Relaxed structures: InGaSb2

In InGaSb2, every Sb atom was replaced by N, P, As or Bi. Each began in the structure of InGaSb2, and the atoms and the lattice relaxed within its symmetry.

InGaBi2 (R3m), relaxed in PBEsol (VASP):
{"group": "R3m", "cell": {"a": 4.61, "c": 22.68}, "sites": [["Bi", "3a", 0, 0, 0.3798], ["Bi", "3a", 0, 0, 0.8708], ["Ga", "3a", 0, 0, 0.5005], ["In", "3a", 0, 0, 0.9989]]}

InGaBi2 (R3m), held on the lattice of InGaSb2, relaxed in PBEsol (VASP):
{"group": "R3m", "cell": {"a": 4.467, "c": 21.95}, "sites": [["Bi", "3a", 0, 0, 0.1297], ["Bi", "3a", 0, 0, 0.6198], ["Ga", "3a", 0, 0, 0.4989], ["In", "3a", 0, 0, 0.0016]]}
